Relaxed structures: H2CdO2

One point defect at a time was put into strained H2CdO2: O vacancy; Cd vacancy; O interstitial. The perfect cell has 45 atoms. Its lattice was held, and the atoms relaxed.

H2CdO2 (P-3m1), under -1.6% of biaxial strain in the (0001) plane (on the ordered crystal's own axes), relaxed in PBE+D3(BJ) (Quantum ESPRESSO):
{"group": "P-3m1", "cell": {"a": 3.496, "c": 4.659}, "sites": [["Cd", "1a", 0, 0, 0], ["H", "2d", "1/3", "2/3", 0.4544], ["O", "2d", "1/3", "2/3", 0.2435]]}

A neutral O vacancy in H2CdO2 (P-3m1), under -1.6% of biaxial strain in the (0001) plane (on the ordered crystal's own axes), 45-atom cell, relaxed in PBE+D3(BJ) (Quantum ESPRESSO):
{"group": "R3m", "cell": {"a": 10.489, "c": 13.977}, "sites": [["Cd", "9b", 0.2145, 0.1072, 0.1098], ["Cd", "9b", 0.221, 0.1105, 0.7723], ["Cd", "9b", 0.222, 0.444, 0.1112], ["H", "3a", 0, 0, 0.0471], ["H", "3a", 0, 0, 0.2931], ["H", "3a", 0, 0, 0.6205], ["H", "9b", 0.1029, 0.2057, 0.9233], ["H", "9b", 0.1048, 0.5524, 0.2594], ["H", "9b", 0.1081, 0.554, 0.9312], ["H", "18c", 0.0052, 0.3445, 0.6251], ["O", "3a", 0, 0, 0.3634], ["O", "3a", 0, 0, 0.6908], ["O", "9b", 0.1082, 0.5541, 0.1891], ["O", "9b", 0.1093, 0.5546, 0.5207], ["O", "9b", 0.1095, 0.5547, 0.8608], ["O", "18c", 0.0051, 0.3383, 0.6953]]}

A neutral Cd vacancy in H2CdO2 (P-3m1), under -1.6% of biaxial strain in the (0001) plane (on the ordered crystal's own axes), 45-atom cell, spin-polarized, relaxed in PBE+D3(BJ) (Quantum ESPRESSO):
44
Lattice="0 -6.056 4.6589 5.2446 -3.028 -4.6589 5.2446 3.028 4.6589" pbc="T T T"
H 5.239 -4.826 -2.813
O 3.461 -3.966 -1.189
O 7.016 -3.966 -1.189
O 1.737 -0.984 -1.18
O 8.738 -0.982 -1.178
O 5.238 -7.343 -1.14
O 5.239 -1.052 -1.066
Cd 3.443 -0.069 -0.018
Cd 7.032 -0.069 -0.017
Cd 5.238 -3.13 0.066
O 5.238 -5.202 1.021
O 3.478 -2.079 1.145
O 6.999 -2.081 1.145
H 5.238 1.154 1.94
H 5.238 -5.27 2.004
H 3.267 -1.977 2.103
H 7.21 -1.979 2.103
H 3.362 -4.176 2.41
H 7.115 -4.176 2.41
H 5.238 -0.967 2.478
H 5.244 -7.347 2.636
H 1.745 -0.418 2.614
H 8.731 -0.418 2.614
O 3.467 -4.14 3.388
O 7.01 -4.14 3.388
O 5.239 -0.975 3.461
H 1.007 -6.406 3.675
H 9.469 -6.404 3.677
Cd 5.238 -3.065 4.405
Cd 1.691 -3.269 4.57
Cd 8.785 -3.269 4.57
Cd 3.501 0.001 4.65
Cd 6.976 0.001 4.65
O 5.238 -5.088 5.63
O 3.417 -2.178 5.577
O 7.059 -2.179 5.577
O 2.045 -5.061 6.044
O 8.429 -5.063 6.044
O 5.239 0.374 6.02
H 3.535 -2.418 6.527
H 6.941 -2.418 6.527
H 2.659 -4.62 6.702
H 7.816 -4.621 6.702
H 5.238 -0.799 7.293

A neutral O interstitial in H2CdO2 (P-3m1), under -1.6% of biaxial strain in the (0001) plane (on the ordered crystal's own axes), 45-atom cell, relaxed in PBE+D3(BJ) (Quantum ESPRESSO):
46
Lattice="0 -6.056 4.6589 5.2446 -3.028 -4.6589 5.2446 3.028 4.6589" pbc="T T T"
H 5.188 -4.987 -2.614
H 3.504 -2.21 -2.599
H 6.98 -2.042 -2.606
O 7.031 -4.081 -1.246
O 8.728 -1.048 -1.167
O 5.22 -7.077 -1.147
O 1.822 -1.047 -1.079
O 5.256 -1.013 -1.122
O 3.493 -4.06 -1.016
Cd 5.271 -3.07 -0.136
Cd 3.507 -6.046 0.112
Cd 1.849 -2.985 0.151
O 5.303 -5.066 1.143
O 7.026 -2.682 1.265
O 3.637 -2.042 1.292
O 7.127 -1.263 1.637
H 8.651 -5.005 2.018
H 5.346 0.801 2.044
H 5.598 -4.871 2.061
H 3.532 -2.583 2.12
H 1.614 -4.936 2.182
H 6.346 -1.155 2.352
H 1.953 -1.121 2.446
H 3.691 -4.378 2.536
H 4.641 -1.284 2.523
H 5.16 -7.017 2.558
H 7.06 -3.493 2.594
H 8.361 -1.145 2.723
O 5.251 -1.032 3.281
O 3.563 -4.015 3.444
O 7.029 -3.91 3.525
Cd 7.02 -5.933 4.427
Cd 3.554 -0.068 4.543
Cd 1.747 -3.045 4.586
Cd 3.54 -6.022 4.683
Cd 5.299 -2.997 4.673
O 1.755 -5.068 5.729
O 5.278 -5.03 5.748
O 3.512 -2.091 5.706
O 5.242 0.961 5.727
O 8.79 -5.045 5.757
O 6.978 -1.964 5.866
H 3.575 -4.071 7.171
H 5.136 -0.948 7.194
H 7.101 -4.093 7.256
Cd 5.246 -3.057 9.268
